Crystal record: Ga4Al4P7As (P3m1)

The starting structure is that of AlP (P6_3mc), with 1/8 of the P replaced by As and 1/2 of the Al replaced by Ga in one ordered arrangement.

We optimised the atoms and lattice with plane-wave PBEsol in VASP, keeping the symmetry. For comparison we relaxed it with the machine-learned potential MACE-MPA-0.

Computing times, on virtual CPUs of a shared server
Method | k-points | One run
PBEsol (VASP) | 7×7×1 | not given
r2SCAN (GPAW) | 7×7×1 | 2.6 min on 2 CPUs
PBE0 (VASP) | 4×4×1 | not given
MACE-MPA-0 | n/a | under 1 s on 1 CPU
One run is the wall time to compute the 16-atom cell from scratch, at fixed geometry with those k-points, plus any analysis of its bands, orbitals and charges, which differs between methods.

The formation energy's elemental references include orthorhombic P.

The crystal is trigonal (P3m1). Its primitive cell in POSCAR format:
Ga4Al4P7As
1.0
3.8666 0 0
-1.9333 -3.3486 0
0 0 -25.448
Al P Ga As
4 7 4 1
Direct
0.6667 0.3333 0.9979
0.3333 0.6667 0.8735
0.6667 0.3333 0.5016
0.6667 0.3333 0.2534
0.6667 0.3333 0.9045
0.3333 0.6667 0.7801
0.6667 0.3333 0.6561
0.3333 0.6667 0.5324
0.6667 0.3333 0.4081
0.3333 0.6667 0.2841
0.3333 0.6667 0.0287
0.6667 0.3333 0.7491
0.3333 0.6667 0.6254
0.3333 0.6667 0.3771
0.3333 0.6667 0.1214
0.6667 0.3333 0.1567

Property | Method and value
Formation energy (eV/atom) | PBEsol gives −0.465, MACE-MPA-0 gives −0.511
Bulk modulus (GPa) | MACE-MPA-0 gives 86

At 0 K, MACE-MPA-0 finds no imaginary vibration in a supercell of 64 atoms.